Relaxed structures: Al5PAs3Sb

In Al5PAs3Sb, every Al atom was replaced by Ga or In. Each began in the structure of Al5PAs3Sb, and the atoms and the lattice relaxed within its symmetry.

Al5PAs3Sb (Imm2), relaxed in BLYP (VASP):
{"group": "Imm2", "cell": {"a": 4.145, "b": 4.146, "c": 29.296}, "sites": [["Al", "2a", 0, 0, 0.0048], ["Al", "2a", 0, 0, 0.2016], ["Al", "2a", 0, 0, 0.3908], ["Al", "2a", 0, 0, 0.6033], ["Al", "2a", 0, 0, 0.7996], ["As", "2b", 0, 0.5, 0.1524], ["As", "2b", 0, 0.5, 0.5541], ["As", "2b", 0, 0.5, 0.7506], ["P", "2b", 0, 0.5, 0.3451], ["Sb", "2b", 0, 0.5, 0.9478]]}

Al5PAs3Sb (Imm2), relaxed in r2SCAN+D3(BJ)-ATM (our DFT code):
{"group": "Imm2", "cell": {"a": 4.043, "b": 4.044, "c": 28.544}, "sites": [["Al", "2a", 0, 0, 0.0052], ["Al", "2a", 0, 0, 0.2014], ["Al", "2a", 0, 0, 0.3907], ["Al", "2a", 0, 0, 0.6034], ["Al", "2a", 0, 0, 0.7992], ["As", "2b", 0, 0.5, 0.1524], ["As", "2b", 0, 0.5, 0.5544], ["As", "2b", 0, 0.5, 0.7504], ["P", "2b", 0, 0.5, 0.3449], ["Sb", "2b", 0, 0.5, 0.948]]}

Ga5PAs3Sb (Imm2), relaxed in r2SCAN+D3(BJ)-ATM (our DFT code):
{"group": "Imm2", "cell": {"a": 4.03, "b": 4.03, "c": 28.438}, "sites": [["As", "2b", 0, 0.5, 0.1522], ["As", "2b", 0, 0.5, 0.5538], ["As", "2b", 0, 0.5, 0.7505], ["Ga", "2a", 0, 0, 0.0046], ["Ga", "2a", 0, 0, 0.2014], ["Ga", "2a", 0, 0, 0.3912], ["Ga", "2a", 0, 0, 0.6031], ["Ga", "2a", 0, 0, 0.7996], ["P", "2b", 0, 0.5, 0.3454], ["Sb", "2b", 0, 0.5, 0.948]]}

In5PAs3Sb (Imm2), relaxed in BLYP (VASP):
{"group": "Imm2", "cell": {"a": 4.507, "b": 4.507, "c": 31.766}, "sites": [["As", "2b", 0, 0.5, 0.3479], ["As", "2b", 0, 0.5, 0.7493], ["As", "2b", 0, 0.5, 0.9465], ["In", "2a", 0, 0, 0.2002], ["In", "2a", 0, 0, 0.3971], ["In", "2a", 0, 0, 0.6081], ["In", "2a", 0, 0, 0.7985], ["In", "2a", 0, 0, 0.996], ["P", "2b", 0, 0.5, 0.1542], ["Sb", "2b", 0, 0.5, 0.5521]]}

In5PAs3Sb (Imm2), relaxed in r2SCAN+D3(BJ)-ATM (our DFT code):
{"group": "Imm2", "cell": {"a": 4.342, "b": 4.342, "c": 30.597}, "sites": [["As", "2a", 0, 0, 0.1522], ["As", "2a", 0, 0, 0.5538], ["As", "2a", 0, 0, 0.7505], ["In", "2b", 0, 0.5, 0.0044], ["In", "2b", 0, 0.5, 0.2014], ["In", "2b", 0, 0.5, 0.3916], ["In", "2b", 0, 0.5, 0.603], ["In", "2b", 0, 0.5, 0.7995], ["P", "2a", 0, 0, 0.3455], ["Sb", "2a", 0, 0, 0.948]]}

Ga5PAs3Sb (Imm2), held on the lattice of Al5PAs3Sb, relaxed in r2SCAN (our DFT code):
{"group": "Imm2", "cell": {"a": 4.058, "b": 4.059, "c": 28.65}, "sites": [["As", "2b", 0, 0.5, 0.1522], ["As", "2b", 0, 0.5, 0.5538], ["As", "2b", 0, 0.5, 0.7505], ["Ga", "2a", 0, 0, 0.0046], ["Ga", "2a", 0, 0, 0.2014], ["Ga", "2a", 0, 0, 0.3914], ["Ga", "2a", 0, 0, 0.603], ["Ga", "2a", 0, 0, 0.7996], ["P", "2b", 0, 0.5, 0.3455], ["Sb", "2b", 0, 0.5, 0.948]]}

Ga5PAs3Sb (Imm2), held on the lattice of Al5PAs3Sb, relaxed in PBEsol (our DFT code):
{"group": "Imm2", "cell": {"a": 4.054, "b": 4.055, "c": 28.584}, "sites": [["As", "2a", 0, 0, 0.1522], ["As", "2a", 0, 0, 0.5537], ["As", "2a", 0, 0, 0.7506], ["Ga", "2b", 0, 0.5, 0.0045], ["Ga", "2b", 0, 0.5, 0.2015], ["Ga", "2b", 0, 0.5, 0.3912], ["Ga", "2b", 0, 0.5, 0.603], ["Ga", "2b", 0, 0.5, 0.7998], ["P", "2a", 0, 0, 0.3455], ["Sb", "2a", 0, 0, 0.9479]]}

Ga5PAs3Sb (Imm2), held on the lattice of Al5PAs3Sb, relaxed in r2SCAN+D3(BJ)-ATM (our DFT code):
{"group": "Imm2", "cell": {"a": 4.043, "b": 4.044, "c": 28.543}, "sites": [["As", "2b", 0, 0.5, 0.1522], ["As", "2b", 0, 0.5, 0.5538], ["As", "2b", 0, 0.5, 0.7505], ["Ga", "2a", 0, 0, 0.0046], ["Ga", "2a", 0, 0, 0.2014], ["Ga", "2a", 0, 0, 0.3913], ["Ga", "2a", 0, 0, 0.6031], ["Ga", "2a", 0, 0, 0.7996], ["P", "2b", 0, 0.5, 0.3455], ["Sb", "2b", 0, 0.5, 0.948]]}
